Relaxed structures: YHSe2

In YHSe2, a fraction x of the Se atoms was replaced by S. Every composition used one cell of 8 atoms with 4 of these sites, and the atoms and the lattice relaxed.

YHSe2 (Pmn21), relaxed in rVV10 (our DFT code):
{"group": "Pmn2_1", "cell": {"a": 4.189, "b": 8.224, "c": 5.681}, "sites": [["H", "2a", 0, 0.5781, 0.7126], ["Se", "2a", 0, 0.1129, 0.4993], ["Se", "2a", 0, 0.6202, 0.4569], ["Y", "2a", 0, 0.1369, 0.0016]]}

YHSe2 (Pmn21), relaxed in r2SCAN+D3(BJ) (our DFT code):
{"group": "Pmn2_1", "cell": {"a": 4.154, "b": 8.253, "c": 5.627}, "sites": [["H", "2a", 0, 0.5891, 0.7162], ["Se", "2a", 0, 0.1097, 0.4963], ["Se", "2a", 0, 0.6248, 0.4603], ["Y", "2a", 0, 0.1356, 0.9977]]}

YHSe2 (Pmn21), relaxed in optB88-vdW (VASP):
{"group": "Pmn2_1", "cell": {"a": 4.162, "b": 8.267, "c": 5.65}, "sites": [["H", "2a", 0, 0.5892, 0.7171], ["Se", "2a", 0, 0.1123, 0.4965], ["Se", "2a", 0, 0.6245, 0.4585], ["Y", "2a", 0, 0.1346, 0.9983]]}

YHSe2 (Pmn21), relaxed in vdW-DF3-opt1 (Quantum ESPRESSO):
{"group": "Pmn2_1", "cell": {"a": 4.116, "b": 8.118, "c": 5.608}, "sites": [["H", "2a", 0, 0.5785, 0.712], ["Se", "2a", 0, 0.1144, 0.5013], ["Se", "2a", 0, 0.6219, 0.4531], ["Y", "2a", 0, 0.1352, 0.0042]]}

YHSe2 (Pmn21), relaxed in r2SCAN+rVV10 (VASP):
{"group": "Pmn2_1", "cell": {"a": 4.156, "b": 8.259, "c": 5.632}, "sites": [["H", "2a", 0, 0.5908, 0.7181], ["Se", "2a", 0, 0.1099, 0.4951], ["Se", "2a", 0, 0.6246, 0.461], ["Y", "2a", 0, 0.1355, 0.9963]]}

YHSe2 (Pmn21), relaxed in LDA (CP2K):
{"group": "Pmn2_1", "cell": {"a": 4.042, "b": 7.92, "c": 5.547}, "sites": [["H", "2a", 0, 0.5575, 0.7008], ["Se", "2a", 0, 0.1164, 0.5092], ["Se", "2a", 0, 0.6183, 0.4464], ["Y", "2a", 0, 0.137, 0.0141]]}

Y2H2Se3S (Pm), relaxed in rVV10 (our DFT code):
{"group": "Pm", "cell": {"a": 5.561, "b": 4.159, "c": 8.243, "beta": 90.57}, "sites": [["H", "1a", 0.2832, 0, 0.4171], ["H", "1b", 0.7843, 0.5, 0.578], ["S", "1a", 0.5005, 0, 0.9018], ["Se", "1a", 0.5444, 0, 0.378], ["Se", "1b", 0.0029, 0.5, 0.1112], ["Se", "1b", 0.046, 0.5, 0.621], ["Y", "1a", 0.9958, 0, 0.8623], ["Y", "1b", 0.5019, 0.5, 0.1306]]}

Y2H2Se3S (Pm), relaxed in r2SCAN+D3(BJ) (our DFT code):
{"group": "Pm", "cell": {"a": 5.512, "b": 4.125, "c": 8.281, "beta": 90.35}, "sites": [["H", "1a", 0.2776, 0, 0.4035], ["H", "1b", 0.7776, 0.5, 0.5931], ["S", "1a", 0.5059, 0, 0.904], ["Se", "1a", 0.5398, 0, 0.3732], ["Se", "1b", 0.0074, 0.5, 0.1075], ["Se", "1b", 0.0404, 0.5, 0.625], ["Y", "1a", 0.0033, 0, 0.8637], ["Y", "1b", 0.507, 0.5, 0.13]]}

YHSeS (Pm), relaxed in rVV10 (our DFT code):
{"group": "Pm", "cell": {"a": 5.555, "b": 4.119, "c": 8.07, "beta": 90.47}, "sites": [["H", "1a", 0.3044, 0, 0.4245], ["H", "1b", 0.7875, 0.5, 0.5657], ["S", "1a", 0.4965, 0, 0.9027], ["S", "1a", 0.5367, 0, 0.3722], ["Se", "1b", 0.0474, 0.5, 0.6143], ["Se", "1b", 0.9982, 0.5, 0.1172], ["Y", "1a", 0.9913, 0, 0.8625], ["Y", "1b", 0.497, 0.5, 0.141]]}

YHSeS (Pm), relaxed in r2SCAN+D3(BJ) (our DFT code):
{"group": "Pm", "cell": {"a": 5.507, "b": 4.088, "c": 8.096, "beta": 90.29}, "sites": [["H", "1a", 0.2978, 0, 0.4125], ["H", "1b", 0.782, 0.5, 0.5787], ["S", "1a", 0.5013, 0, 0.9044], ["S", "1a", 0.5334, 0, 0.3683], ["Se", "1b", 0.0022, 0.5, 0.1141], ["Se", "1b", 0.0427, 0.5, 0.6185], ["Y", "1a", 0.998, 0, 0.864], ["Y", "1b", 0.5016, 0.5, 0.1395]]}

YHSeS (Pm), relaxed in optB88-vdW (VASP):
{"group": "Pm", "cell": {"a": 5.528, "b": 4.093, "c": 8.102, "beta": 90.38}, "sites": [["H", "1a", 0.2997, 0, 0.4144], ["H", "1b", 0.7817, 0.5, 0.5772], ["S", "1a", 0.5, 0, 0.9023], ["S", "1a", 0.535, 0, 0.3682], ["Se", "1b", 0.0013, 0.5, 0.117], ["Se", "1b", 0.045, 0.5, 0.618], ["Y", "1a", 0.9958, 0, 0.8647], ["Y", "1b", 0.5005, 0.5, 0.1384]]}

YHSeS (Pm), relaxed in vdW-DF3-opt1 (Quantum ESPRESSO):
{"group": "Pm", "cell": {"a": 5.49, "b": 4.052, "c": 7.96, "beta": 90.53}, "sites": [["H", "1a", 0.3038, 0, 0.4241], ["H", "1b", 0.7882, 0.5, 0.5659], ["S", "1a", 0.4948, 0, 0.9008], ["S", "1a", 0.5402, 0, 0.3715], ["Se", "1b", 0.0512, 0.5, 0.6157], ["Se", "1b", 0.9966, 0.5, 0.1189], ["Y", "1a", 0.9891, 0, 0.8638], ["Y", "1b", 0.4951, 0.5, 0.1393]]}

YHSeS (Pm), relaxed in r2SCAN+rVV10 (VASP):
{"group": "Pm", "cell": {"a": 5.513, "b": 4.09, "c": 8.102, "beta": 90.27}, "sites": [["H", "1a", 0.2973, 0, 0.4113], ["H", "1b", 0.7807, 0.5, 0.5798], ["S", "1a", 0.5018, 0, 0.904], ["S", "1a", 0.5333, 0, 0.3682], ["Se", "1b", 0.0027, 0.5, 0.1147], ["Se", "1b", 0.0424, 0.5, 0.6184], ["Y", "1a", 0.9988, 0, 0.8643], ["Y", "1b", 0.5021, 0.5, 0.1392]]}

YHSeS (Pm), relaxed in LDA (CP2K):
{"group": "Pm", "cell": {"a": 5.432, "b": 3.979, "c": 7.714, "beta": 91.02}, "sites": [["H", "1a", 0.3192, 0, 0.4475], ["H", "1b", 0.8069, 0.5, 0.5408], ["S", "1a", 0.4815, 0, 0.8994], ["S", "1a", 0.5492, 0, 0.3783], ["Se", "1b", 0.0639, 0.5, 0.6121], ["Se", "1b", 0.9852, 0.5, 0.1201], ["Y", "1a", 0.971, 0, 0.8596], ["Y", "1b", 0.4822, 0.5, 0.1422]]}

Y2H2SeS3 (Pm), relaxed in rVV10 (our DFT code):
{"group": "Pm", "cell": {"a": 5.552, "b": 4.082, "c": 7.839, "beta": 90.92}, "sites": [["H", "1a", 0.3092, 0, 0.4378], ["H", "1b", 0.8079, 0.5, 0.5569], ["S", "1a", 0.4906, 0, 0.8958], ["S", "1a", 0.5398, 0, 0.3818], ["S", "1b", 0.0388, 0.5, 0.6183], ["Se", "1b", 0.9949, 0.5, 0.1173], ["Y", "1a", 0.9842, 0, 0.851], ["Y", "1b", 0.4936, 0.5, 0.1411]]}

Y2H2SeS3 (Pm), relaxed in r2SCAN+D3(BJ) (our DFT code):
{"group": "Pm", "cell": {"a": 5.505, "b": 4.053, "c": 7.866, "beta": 90.71}, "sites": [["H", "1a", 0.3025, 0, 0.4259], ["H", "1b", 0.8013, 0.5, 0.5689], ["S", "1a", 0.4955, 0, 0.8975], ["S", "1a", 0.5364, 0, 0.3776], ["S", "1b", 0.0353, 0.5, 0.622], ["Se", "1b", 0.9988, 0.5, 0.1148], ["Y", "1a", 0.9912, 0, 0.8537], ["Y", "1b", 0.4981, 0.5, 0.1397]]}

YHS2 (Pmn21), relaxed in rVV10 (our DFT code):
{"group": "Pmn2_1", "cell": {"a": 4.064, "b": 7.87, "c": 5.399}, "sites": [["H", "2a", 0, 0.5617, 0.6973], ["S", "2a", 0, 0.1002, 0.506], ["S", "2a", 0, 0.6182, 0.4591], ["Y", "2a", 0, 0.1442, 0.0082]]}

YHS2 (Pmn21), relaxed in r2SCAN+D3(BJ) (our DFT code):
{"group": "Pmn2_1", "cell": {"a": 4.033, "b": 7.898, "c": 5.363}, "sites": [["H", "2a", 0, 0.5742, 0.7041], ["S", "2a", 0, 0.0988, 0.501], ["S", "2a", 0, 0.6222, 0.4629], ["Y", "2a", 0, 0.1422, 0.0025]]}

YHS2 (Pmn21), relaxed in optB88-vdW (VASP):
{"group": "Pmn2_1", "cell": {"a": 4.037, "b": 7.896, "c": 5.379}, "sites": [["H", "2a", 0, 0.5727, 0.7036], ["S", "2a", 0, 0.101, 0.5016], ["S", "2a", 0, 0.6218, 0.462], ["Y", "2a", 0, 0.1416, 0.0033]]}

YHS2 (Pmn21), relaxed in r2SCAN+rVV10 (VASP):
{"group": "Pmn2_1", "cell": {"a": 4.034, "b": 7.901, "c": 5.369}, "sites": [["H", "2a", 0, 0.5763, 0.7055], ["S", "2a", 0, 0.0995, 0.5001], ["S", "2a", 0, 0.6222, 0.4635], ["Y", "2a", 0, 0.1419, 0.0014]]}
